Relaxed structures from a DFT study of InP (F-43m) with Si on 6.25% of the P sites (1.2×10²¹ cm⁻³); periodic array of neutral dopants, at the undoped r2SCAN+rVV10 lattice

They can include metastable forms, forms that only their symmetry keeps from distorting, and reference structures, such as a clean host or a free molecule. Many lattices were held, and may come from another functional.

A doped cell (In16SiP15), relaxed in r2SCAN on the undoped crystal's lattice:
{"group": "I-43m", "cell": {"a": 11.771}, "sites": [["In", "8c", 0.1248, 0.1248, 0.8752], ["In", "24g", 0.1243, 0.1243, 0.3739], ["P", "6b", 0, 0, 0.5], ["P", "24g", 0.001, 0.251, 0.749], ["Si", "2a", 0, 0, 0]]}
